Crystal record: CoPtPdNi (P4mm)

The starting structure is that of CoPt (P4/mmm), with 1/2 of the Co replaced by Ni and 1/2 of the Pt replaced by Pd in one ordered arrangement.

The geometry is from PBEsol (VASP, 450 eV cutoff) under symmetry constraints. Values from the machine-learned potential PET-OMat-S follow a separate relaxation.

Computing times, on virtual CPUs of a shared server
Method | k-points | One run
PBEsol (VASP) | 15×15×6 | 4 min on 1 CPU
PET-OMat-S | n/a | under 1 s on 1 CPU
One run is the wall time to compute the 4-atom cell from scratch, at fixed geometry with those k-points, plus any analysis of its bands, orbitals and charges, which differs between methods.

The density of states is a broadened average over interpolated bands, and can be 20% or more from the value at the Fermi level itself. The Fermi velocity is from interpolated bands, which at times puts it 10 to 20% too low. Bulk CoPtPdNi was computed with parallel spins. At its relaxed geometry under PBEsol, the lower of two antiparallel starts ends about 30 meV per magnetic atom higher, and no other order was tried.

data_CoPtPdNi
_symmetry_space_group_name_H-M 'P4mm'
_symmetry_Int_Tables_number 99
_cell_length_a 2.659
_cell_length_b 2.659
_cell_length_c 7.218
_cell_angle_alpha 90
_cell_angle_beta 90
_cell_angle_gamma 90
loop_
_atom_site_label
_atom_site_fract_x
_atom_site_fract_y
_atom_site_fract_z
Co1 0 0 0.9998
Ni1 0 0 0.5
Pd1 0.5 0.5 0.2484
Pt1 0.5 0.5 0.7517

Property | PBEsol | PET-OMat-S
Formation energy (eV/atom) | −0.025 | −0.035
Spin moment per atom (μB) | 0.82 | n/a
Volume per atom (Å³) | 12.76 | 13.30
Bulk modulus (GPa) | n/a | 170
Density of states at E_F (states/eV per atom) | 1.12 | n/a
Highest phonon at Γ (cm⁻¹) | 254 | 229
Mean Fermi velocity (10⁵ m/s) | 3.4 | n/a

It has no band gap in PBEsol, and the states at the Fermi level are mainly Ni d and Co d.

At 0 K, PBEsol finds no imaginary vibration at the zone centre.